Relaxed structures: InGa6P3Sb4

In InGa6P3Sb4, every P atom was replaced by N or As. Each began in the structure of InGa6P3Sb4, and the atoms and the lattice relaxed within its symmetry.

InGa6P3Sb4 (R3m), relaxed in PBEsol (VASP):
{"group": "R3m", "cell": {"a": 4.16, "c": 71.832}, "sites": [["Ga", "3a", 0, 0, 0.1458], ["Ga", "3a", 0, 0, 0.2796], ["Ga", "3a", 0, 0, 0.429], ["Ga", "3a", 0, 0, 0.5711], ["Ga", "3a", 0, 0, 0.7119], ["Ga", "3a", 0, 0, 0.8626], ["In", "3a", 0, 0, 0.001], ["P", "3a", 0, 0, 0.0362], ["P", "3a", 0, 0, 0.6041], ["P", "3a", 0, 0, 0.8953], ["Sb", "3a", 0, 0, 0.1823], ["Sb", "3a", 0, 0, 0.3166], ["Sb", "3a", 0, 0, 0.4656], ["Sb", "3a", 0, 0, 0.7489]]}

InGa6P3Sb4 (R3m), relaxed in N12 (VASP):
{"group": "R3m", "cell": {"a": 4.148, "c": 71.691}, "sites": [["Ga", "3a", 0, 0, 0.1458], ["Ga", "3a", 0, 0, 0.2797], ["Ga", "3a", 0, 0, 0.429], ["Ga", "3a", 0, 0, 0.5711], ["Ga", "3a", 0, 0, 0.712], ["Ga", "3a", 0, 0, 0.8623], ["In", "3a", 0, 0, 0.0011], ["P", "3a", 0, 0, 0.0362], ["P", "3a", 0, 0, 0.6041], ["P", "3a", 0, 0, 0.8951], ["Sb", "3a", 0, 0, 0.1823], ["Sb", "3a", 0, 0, 0.3167], ["Sb", "3a", 0, 0, 0.4657], ["Sb", "3a", 0, 0, 0.749]]}

InGa6As3Sb4 (R3m), relaxed in r2SCAN (VASP):
{"group": "R3m", "cell": {"a": 4.244, "c": 72.966}, "sites": [["As", "3a", 0, 0, 0.0369], ["As", "3a", 0, 0, 0.6046], ["As", "3a", 0, 0, 0.8941], ["Ga", "3a", 0, 0, 0.1449], ["Ga", "3a", 0, 0, 0.2809], ["Ga", "3a", 0, 0, 0.4293], ["Ga", "3a", 0, 0, 0.5707], ["Ga", "3a", 0, 0, 0.7135], ["Ga", "3a", 0, 0, 0.8604], ["In", "3a", 0, 0, 0.0009], ["Sb", "3a", 0, 0, 0.1811], ["Sb", "3a", 0, 0, 0.3174], ["Sb", "3a", 0, 0, 0.4655], ["Sb", "3a", 0, 0, 0.7499]]}

InGa6As3Sb4 (R3m), relaxed in PBEsol (VASP):
{"group": "R3m", "cell": {"a": 4.234, "c": 72.744}, "sites": [["As", "3a", 0, 0, 0.037], ["As", "3a", 0, 0, 0.6046], ["As", "3a", 0, 0, 0.8942], ["Ga", "3a", 0, 0, 0.1449], ["Ga", "3a", 0, 0, 0.2809], ["Ga", "3a", 0, 0, 0.4292], ["Ga", "3a", 0, 0, 0.5707], ["Ga", "3a", 0, 0, 0.7133], ["Ga", "3a", 0, 0, 0.8605], ["In", "3a", 0, 0, 0.0009], ["Sb", "3a", 0, 0, 0.1811], ["Sb", "3a", 0, 0, 0.3174], ["Sb", "3a", 0, 0, 0.4655], ["Sb", "3a", 0, 0, 0.7498]]}

InGa6As3Sb4 (R3m), relaxed in N12 (VASP):
{"group": "R3m", "cell": {"a": 4.231, "c": 72.679}, "sites": [["As", "3a", 0, 0, 0.0368], ["As", "3a", 0, 0, 0.6047], ["As", "3a", 0, 0, 0.8942], ["Ga", "3a", 0, 0, 0.1449], ["Ga", "3a", 0, 0, 0.2809], ["Ga", "3a", 0, 0, 0.4292], ["Ga", "3a", 0, 0, 0.5708], ["Ga", "3a", 0, 0, 0.7133], ["Ga", "3a", 0, 0, 0.8605], ["In", "3a", 0, 0, 0.0008], ["Sb", "3a", 0, 0, 0.1811], ["Sb", "3a", 0, 0, 0.3174], ["Sb", "3a", 0, 0, 0.4655], ["Sb", "3a", 0, 0, 0.7498]]}

InGa6As3Sb4 (R3m), held on the lattice of InGa6P3Sb4, relaxed in r2SCAN (VASP):
{"group": "R3m", "cell": {"a": 4.175, "c": 72.031}, "sites": [["As", "3a", 0, 0, 0.037], ["As", "3a", 0, 0, 0.6046], ["As", "3a", 0, 0, 0.8942], ["Ga", "3a", 0, 0, 0.1449], ["Ga", "3a", 0, 0, 0.2808], ["Ga", "3a", 0, 0, 0.4293], ["Ga", "3a", 0, 0, 0.5707], ["Ga", "3a", 0, 0, 0.7134], ["Ga", "3a", 0, 0, 0.8606], ["In", "3a", 0, 0, 0.001], ["Sb", "3a", 0, 0, 0.1811], ["Sb", "3a", 0, 0, 0.3172], ["Sb", "3a", 0, 0, 0.4655], ["Sb", "3a", 0, 0, 0.7498]]}

InGa6As3Sb4 (R3m), held on the lattice of InGa6P3Sb4, relaxed in PBEsol (VASP):
{"group": "R3m", "cell": {"a": 4.16, "c": 71.831}, "sites": [["As", "3a", 0, 0, 0.1057], ["As", "3a", 0, 0, 0.3954], ["As", "3a", 0, 0, 0.963], ["Ga", "3a", 0, 0, 0.1394], ["Ga", "3a", 0, 0, 0.2867], ["Ga", "3a", 0, 0, 0.4293], ["Ga", "3a", 0, 0, 0.5707], ["Ga", "3a", 0, 0, 0.7192], ["Ga", "3a", 0, 0, 0.855], ["In", "3a", 0, 0, 0.9989], ["Sb", "3a", 0, 0, 0.2503], ["Sb", "3a", 0, 0, 0.5346], ["Sb", "3a", 0, 0, 0.6828], ["Sb", "3a", 0, 0, 0.8189]]}

InGa6As3Sb4 (R3m), held on the lattice of InGa6P3Sb4, relaxed in N12 (VASP):
{"group": "R3m", "cell": {"a": 4.149, "c": 71.697}, "sites": [["As", "3a", 0, 0, 0.0369], ["As", "3a", 0, 0, 0.6047], ["As", "3a", 0, 0, 0.8942], ["Ga", "3a", 0, 0, 0.1449], ["Ga", "3a", 0, 0, 0.2809], ["Ga", "3a", 0, 0, 0.4292], ["Ga", "3a", 0, 0, 0.5708], ["Ga", "3a", 0, 0, 0.7134], ["Ga", "3a", 0, 0, 0.8606], ["In", "3a", 0, 0, 0.001], ["Sb", "3a", 0, 0, 0.181], ["Sb", "3a", 0, 0, 0.3172], ["Sb", "3a", 0, 0, 0.4654], ["Sb", "3a", 0, 0, 0.7497]]}
